Trigonal AcRhH6 from first principles

The starting structure is a calculated one from the Alexandria database (agm005786724).

Structure relaxed by HSE06 in our DFT code. Relaxed separately: r2SCAN (our DFT code), r2SCAN+D3(BJ)-ATM+SOC (our DFT code) and PBEsol+SOC (VASP).

Computing times, on virtual CPUs of a shared AMD EPYC server
Method | k-points | One run
HSE06 (our DFT code) | 6×6×6 | 56 s on 2 CPUs
r2SCAN (our DFT code) | 6×6×6 | 21 s on 1 CPU
PBEsol+SOC (VASP) | 6×6×6 | not given
TASK (VASP) | 6×6×6 | not given
r2SCAN+D3(BJ)-ATM+SOC (our DFT code) | 6×6×6 | 39 s on 1 CPU
sX-LDA (VASP) | 4×4×4 | not given
One run is the wall time to compute the 8-atom cell from scratch, at fixed geometry with those k-points, plus any analysis of its bands, orbitals and charges, which differs between methods. Semilocal runs correct the energies, forces and stresses of sX-LDA (VASP) for a coarse k-mesh, and a single run's time leaves them out.

The crystal is trigonal (R-3m). Its primitive cell in fractional coordinates:
a, b, c = 4.886, 4.886, 4.886 Å; α, β, γ = 58.68°, 58.68°, 58.68°
H 0.4075 0.9059 0.4075
H 0.5925 0.0941 0.5925
H 0.4075 0.4075 0.9059
H 0.5925 0.5925 0.0941
H 0.9059 0.4075 0.4075
H 0.0941 0.5925 0.5925
Rh 0.5 0.5 0.5
Ac 0 0 0

Property | HSE06 | r2SCAN | r2SCAN+D3(BJ)-ATM+SOC | PBEsol+SOC
Band gap (eV) | 3.19 | 2.69 | 2.62 | 2.02
Formation energy (eV/atom) | −0.607 | −0.570 | −0.584 | −0.532
Volume per atom (Å³) | 10.00 | 10.11 | 9.97 | 9.60
Harmonic-mean electron mass (m_e) | n/a | 0.508 | 0.506 | 0.479
Harmonic-mean hole mass (m_e) | n/a | 0.49 | 0.50 | 0.45
Highest TO phonon at Γ (cm⁻¹) | 2011 | 1998 | n/a | n/a

At 0 K, HSE06 finds no imaginary vibration at the zone centre, though the machine-learned potential PET-OMat-S+D3(BJ) finds it unstable, with imaginary vibration in a supercell of 64 atoms (down to 40i cm⁻¹).